Relaxed structures: RbKSc2As2O

Films of RbKSc2As2O with (100) faces were cut to different thicknesses. Each has the bulk's composition, and bare surfaces. The in-plane lattice was held at the bulk's, and all atoms relaxed.

The (100) surface of RbKSc2As2O (I4mm), 4.3 Å film, relaxed in r2SCAN:
14
Lattice="17.5491 0 0 0 4.3715 0 0 0 15.1625" pbc="T T F"
O 12.012 2.186 5.534
Sc 12.022 0 5.612
Rb 8.113 2.186 5.851
K 15.847 2.186 6.168
As 10.162 0 7.434
As 13.818 0 7.487
Sc 11.978 2.186 7.547
Sc 3.203 0 7.616
As 1.388 2.186 7.729
As 5.044 2.186 7.676
K 7.072 0 8.995
Rb 16.888 0 9.311
O 3.237 0 9.628
Sc 3.247 2.186 9.551

The (100) surface of RbKSc2As2O (I4mm), 4.3 Å film, relaxed in PBEsol:
14
Lattice="17.3972 0 0 0 4.3335 0 0 0 15.1625" pbc="T T F"
O 11.913 2.167 5.576
Sc 11.918 0 5.651
Rb 8.078 2.167 5.875
K 15.674 2.167 6.184
As 10.067 0 7.467
As 13.697 0 7.533
Sc 3.178 0 7.576
As 4.999 2.167 7.629
Sc 11.877 2.167 7.587
As 1.369 2.167 7.695
K 6.976 0 8.979
Rb 16.777 0 9.288
Sc 3.219 2.167 9.511
O 3.215 0 9.586

The (100) surface of RbKSc2As2O (I4mm), 6.5 Å film, relaxed in r2SCAN:
21
Lattice="17.5491 0 0 0 4.3715 0 0 0 17.325" pbc="T T F"
Rb 8.555 2.186 6.159
K 15.178 2.186 6.328
As 1.635 2.186 6.43
Sc 3.28 0 6.505
As 4.94 2.186 6.458
O 12.031 2.186 6.565
Sc 12.003 0 6.654
Rb 0.162 0 8.663
O 3.28 0 8.663
K 6.188 0 8.663
As 10.151 0 8.663
As 13.855 0 8.663
Sc 3.261 2.186 8.663
Sc 11.967 2.186 8.663
Sc 12.003 0 10.671
Sc 3.28 0 10.82
O 12.031 2.186 10.76
As 1.635 2.186 10.895
As 4.94 2.186 10.867
K 15.178 2.186 10.997
Rb 8.555 2.186 11.166

The (100) surface of RbKSc2As2O (I4mm), 6.5 Å film, relaxed in PBEsol:
21
Lattice="17.3972 0 0 0 4.3335 0 0 0 17.325" pbc="T T F"
Rb 8.496 2.167 6.196
As 1.621 2.167 6.447
K 15.031 2.167 6.353
Sc 3.257 0 6.523
As 4.904 2.167 6.475
O 11.921 2.167 6.566
Sc 11.892 0 6.661
Rb 0.171 0 8.663
O 3.253 0 8.663
K 6.14 0 8.663
As 10.055 0 8.663
As 13.732 0 8.663
Sc 3.234 2.167 8.663
Sc 11.861 2.167 8.663
Sc 11.892 0 10.664
Sc 3.257 0 10.802
O 11.921 2.167 10.759
As 1.621 2.167 10.878
As 4.904 2.167 10.85
K 15.031 2.167 10.972
Rb 8.496 2.167 11.129

The (100) surface of RbKSc2As2O (I4mm), 8.7 Å film, relaxed in r2SCAN:
28
Lattice="17.5491 0 0 0 4.3715 0 0 0 19.4876" pbc="T T F"
O 12.137 2.186 5.927
Sc 12.124 0 6.046
Rb 8.196 2.186 6.021
K 15.772 2.186 6.267
Sc 3.167 0 7.128
As 1.388 2.186 7.216
As 4.973 2.186 7.17
As 10.228 0 7.847
As 13.893 0 7.967
Sc 12.036 2.186 8.05
K 6.17 0 9.151
Sc 3.192 2.186 9.213
O 3.215 0 9.32
Rb 17.54 0 9.307
Rb 8.766 2.186 10.181
O 11.99 2.186 10.167
Sc 11.967 0 10.275
K 14.944 2.186 10.336
Sc 3.261 0 11.438
As 5.119 2.186 11.52
As 1.453 2.186 11.641
As 10.163 0 12.271
As 13.748 0 12.317
Sc 11.941 2.186 12.36
K 6.997 0 13.221
Sc 3.349 2.186 13.442
Rb 16.97 0 13.467
O 3.363 0 13.56

The (100) surface of RbKSc2As2O (I4mm), 8.7 Å film, relaxed in PBEsol:
28
Lattice="17.3972 0 0 0 4.3335 0 0 0 19.4876" pbc="T T F"
O 12.039 2.167 5.998
Sc 12.021 0 6.119
Rb 8.169 2.167 6.08
K 15.585 2.167 6.317
Sc 3.135 0 7.1
As 4.932 2.167 7.13
As 1.367 2.167 7.181
As 10.133 0 7.922
As 13.774 0 8.049
Sc 11.932 2.167 8.116
K 6.12 0 9.098
Sc 3.163 2.167 9.179
Rb 0.007 0 9.261
O 3.182 0 9.263
Rb 8.706 2.167 10.227
O 11.88 2.167 10.225
Sc 11.862 0 10.309
K 14.819 2.167 10.39
Sc 3.233 0 11.372
As 5.076 2.167 11.438
As 1.435 2.167 11.566
As 10.065 0 12.307
As 13.631 0 12.357
Sc 11.833 2.167 12.387
K 6.886 0 13.171
Rb 16.868 0 13.408
Sc 3.322 2.167 13.369
O 3.34 0 13.489

The (100) surface of RbKSc2As2O (I4mm), 10.8 Å film, relaxed in r2SCAN:
35
Lattice="17.5491 0 0 0 4.3715 0 0 0 21.6501" pbc="T T F"
Rb 8.479 2.186 6.257
As 1.518 2.186 6.436
K 15.397 2.186 6.422
Sc 3.215 0 6.483
As 4.928 2.186 6.482
O 12.118 2.186 6.52
Sc 12.08 0 6.71
Rb 0.095 0 8.608
O 3.208 0 8.649
K 6.118 0 8.638
As 10.215 0 8.556
As 13.9 0 8.604
Sc 3.194 2.186 8.634
Sc 12.041 2.186 8.697
Sc 3.197 0 10.825
Sc 12.028 0 10.825
As 1.391 2.186 10.825
As 5.022 2.186 10.825
Rb 8.707 2.186 10.825
O 12.044 2.186 10.825
K 15.187 2.186 10.825
Rb 0.095 0 13.042
O 3.208 0 13.001
K 6.118 0 13.012
As 13.9 0 13.046
Sc 3.194 2.186 13.016
Sc 12.041 2.186 12.953
As 10.215 0 13.095
Sc 12.08 0 14.94
O 12.118 2.186 15.13
Sc 3.215 0 15.167
As 1.518 2.186 15.214
As 4.928 2.186 15.168
K 15.397 2.186 15.228
Rb 8.479 2.186 15.393

The (100) surface of RbKSc2As2O (I4mm), 10.8 Å film, relaxed in PBEsol:
35
Lattice="17.3972 0 0 0 4.3335 0 0 0 21.6501" pbc="T T F"
Rb 8.49 2.167 6.228
As 1.636 2.167 6.434
K 14.979 2.167 6.395
Sc 3.271 0 6.524
As 4.925 2.167 6.513
O 11.978 2.167 6.553
Sc 11.923 0 6.715
Rb 0.124 0 8.566
As 10.075 0 8.576
As 13.729 0 8.635
O 3.232 0 8.672
K 6.146 0 8.66
Sc 3.213 2.167 8.684
Sc 11.888 2.167 8.709
Sc 3.205 0 10.825
Sc 11.872 0 10.825
As 1.393 2.167 10.825
As 5.027 2.167 10.825
Rb 8.647 2.167 10.825
O 11.878 2.167 10.825
K 15.007 2.167 10.825
Sc 11.888 2.167 12.941
O 3.232 0 12.978
K 6.146 0 12.99
As 13.729 0 13.015
Sc 3.213 2.167 12.966
Rb 0.124 0 13.084
As 10.075 0 13.074
Sc 11.923 0 14.935
Sc 3.271 0 15.126
As 4.925 2.167 15.137
O 11.978 2.167 15.097
As 1.636 2.167 15.216
K 14.979 2.167 15.255
Rb 8.49 2.167 15.422
